Relaxed structures: ZrMo2SnS8

In ZrMo2SnS8 at 4 GPa, every Zr atom was replaced by Ti or Hf. Each began in the structure of ZrMo2SnS8, and the atoms and the lattice relaxed at 4 GPa within its symmetry.

ZrMo2SnS8 (P2/m), at 4 GPa, relaxed in LDA (SIESTA):
{"group": "P2/m", "cell": {"a": 5.823, "b": 3.367, "c": 10.722, "beta": 90.66}, "sites": [["Mo", "1c", 0, 0, 0.5], ["Mo", "1h", 0.5, 0.5, 0.5], ["S", "2m", 0.3311, 0, 0.3644], ["S", "2m", 0.3424, 0, 0.8512], ["S", "2n", 0.1694, 0.5, 0.6343], ["S", "2n", 0.1707, 0.5, 0.1482], ["Sn", "1a", 0, 0, 0], ["Zr", "1e", 0.5, 0.5, 0]]}

TiMo2SnS8 (P2/m), at 4 GPa, relaxed in r2SCAN+rVV10 (VASP):
{"group": "P2/m", "cell": {"a": 5.855, "b": 3.357, "c": 11.029, "beta": 90.17}, "sites": [["Mo", "1c", 0, 0, 0.5], ["Mo", "1h", 0.5, 0.5, 0.5], ["S", "2m", 0.3325, 0, 0.3677], ["S", "2m", 0.3468, 0, 0.8667], ["S", "2n", 0.1678, 0.5, 0.6325], ["S", "2n", 0.1799, 0.5, 0.1365], ["Sn", "1a", 0, 0, 0], ["Ti", "1e", 0.5, 0.5, 0]]}

TiMo2SnS8 (P2/m), at 4 GPa, relaxed in rev-vdW-DF2 (VASP):
{"group": "P2/m", "cell": {"a": 5.846, "b": 3.341, "c": 10.924, "beta": 90.06}, "sites": [["Mo", "1c", 0, 0, 0.5], ["Mo", "1h", 0.5, 0.5, 0.5], ["S", "2m", 0.3325, 0, 0.3647], ["S", "2m", 0.3485, 0, 0.8637], ["S", "2n", 0.168, 0.5, 0.6355], ["S", "2n", 0.183, 0.5, 0.1401], ["Sn", "1a", 0, 0, 0], ["Ti", "1e", 0.5, 0.5, 0]]}

TiMo2SnS8 (P2/m), at 4 GPa, relaxed in LDA (SIESTA):
{"group": "P2/m", "cell": {"a": 5.774, "b": 3.3, "c": 10.601, "beta": 90.02}, "sites": [["Mo", "1c", 0, 0, 0.5], ["Mo", "1h", 0.5, 0.5, 0.5], ["S", "2m", 0.3325, 0, 0.3614], ["S", "2m", 0.3507, 0, 0.8593], ["S", "2n", 0.1681, 0.5, 0.639], ["S", "2n", 0.1859, 0.5, 0.1451], ["Sn", "1a", 0, 0, 0], ["Ti", "1e", 0.5, 0.5, 0]]}

HfMo2SnS8 (P2/m), at 4 GPa, relaxed in r2SCAN+rVV10 (VASP):
{"group": "P2/m", "cell": {"a": 5.912, "b": 3.419, "c": 11.122, "beta": 90.59}, "sites": [["Hf", "1e", 0.5, 0.5, 0], ["Mo", "1c", 0, 0, 0.5], ["Mo", "1h", 0.5, 0.5, 0.5], ["S", "2m", 0.3313, 0, 0.3704], ["S", "2m", 0.3392, 0, 0.8613], ["S", "2n", 0.1678, 0.5, 0.1383], ["S", "2n", 0.1689, 0.5, 0.6288], ["Sn", "1a", 0, 0, 0]]}

HfMo2SnS8 (P2/m), at 4 GPa, relaxed in rev-vdW-DF2 (VASP):
{"group": "P2/m", "cell": {"a": 5.906, "b": 3.405, "c": 11.027, "beta": 90.5}, "sites": [["Hf", "1e", 0.5, 0.5, 0], ["Mo", "1c", 0, 0, 0.5], ["Mo", "1h", 0.5, 0.5, 0.5], ["S", "2m", 0.3316, 0, 0.3677], ["S", "2m", 0.341, 0, 0.8579], ["S", "2n", 0.1687, 0.5, 0.6314], ["S", "2n", 0.1704, 0.5, 0.142], ["Sn", "1a", 0, 0, 0]]}

HfMo2SnS8 (P2/m), at 4 GPa, relaxed in LDA (SIESTA):
{"group": "P2/m", "cell": {"a": 5.827, "b": 3.358, "c": 10.714, "beta": 90.46}, "sites": [["Hf", "1e", 0.5, 0.5, 0], ["Mo", "1c", 0, 0, 0.5], ["Mo", "1h", 0.5, 0.5, 0.5], ["S", "2m", 0.3315, 0, 0.3644], ["S", "2m", 0.3443, 0, 0.8537], ["S", "2n", 0.1688, 0.5, 0.6346], ["S", "2n", 0.1732, 0.5, 0.1469], ["Sn", "1a", 0, 0, 0]]}
